Relaxed structures: VPt3

In VPt3, every V atom was replaced by Zr or Hf. Each began in the structure of VPt3, and the atoms and the lattice relaxed within its symmetry.

VPt3 (Pm-3m), spin-polarized, relaxed in optB88-vdW (VASP):
{"group": "Pm-3m", "cell": {"a": 3.924}, "sites": [["Pt", "3c", 0, 0.5, 0.5], ["V", "1a", 0, 0, 0]]}

VPt3 (Pm-3m), spin-polarized, relaxed in BEEF-vdW (VASP):
{"group": "Pm-3m", "cell": {"a": 3.936}, "sites": [["Pt", "3c", 0, 0.5, 0.5], ["V", "1a", 0, 0, 0]]}

ZrPt3 (Pm-3m), relaxed in optB88-vdW (VASP):
{"group": "Pm-3m", "cell": {"a": 4.052}, "sites": [["Pt", "3c", 0, 0.5, 0.5], ["Zr", "1a", 0, 0, 0]]}

ZrPt3 (Pm-3m), relaxed in BEEF-vdW (VASP):
{"group": "Pm-3m", "cell": {"a": 4.064}, "sites": [["Pt", "3c", 0, 0.5, 0.5], ["Zr", "1a", 0, 0, 0]]}

ZrPt3 (Pm-3m), relaxed in HSE06 (our DFT code):
{"group": "Pm-3m", "cell": {"a": 4.009}, "sites": [["Pt", "3c", 0, 0.5, 0.5], ["Zr", "1a", 0, 0, 0]]}

HfPt3 (Pm-3m), relaxed in optB88-vdW (VASP):
{"group": "Pm-3m", "cell": {"a": 4.035}, "sites": [["Hf", "1a", 0, 0, 0], ["Pt", "3c", 0, 0.5, 0.5]]}

HfPt3 (Pm-3m), relaxed in BEEF-vdW (VASP):
{"group": "Pm-3m", "cell": {"a": 4.047}, "sites": [["Hf", "1a", 0, 0, 0], ["Pt", "3c", 0, 0.5, 0.5]]}

HfPt3 (Pm-3m), held on the lattice of VPt3, relaxed in r2SCAN (our DFT code):
{"group": "Pm-3m", "cell": {"a": 3.899}, "sites": [["Hf", "1a", 0, 0, 0], ["Pt", "3c", 0, 0.5, 0.5]]}

HfPt3 (Pm-3m), held on the lattice of VPt3, relaxed in PBEsol (our DFT code):
{"group": "Pm-3m", "cell": {"a": 3.869}, "sites": [["Hf", "1a", 0, 0, 0], ["Pt", "3c", 0, 0.5, 0.5]]}

HfPt3 (Pm-3m), held on the lattice of VPt3, relaxed in optB88-vdW (VASP):
{"group": "Pm-3m", "cell": {"a": 3.924}, "sites": [["Hf", "1a", 0, 0, 0], ["Pt", "3c", 0, 0.5, 0.5]]}

HfPt3 (Pm-3m), held on the lattice of VPt3, relaxed in BEEF-vdW (VASP):
{"group": "Pm-3m", "cell": {"a": 3.936}, "sites": [["Hf", "1a", 0, 0, 0], ["Pt", "3c", 0, 0.5, 0.5]]}

HfPt3 (Pm-3m), held on the lattice of VPt3, relaxed in HSE06 (our DFT code):
{"group": "Pm-3m", "cell": {"a": 3.902}, "sites": [["Hf", "1a", 0, 0, 0], ["Pt", "3c", 0, 0.5, 0.5]]}
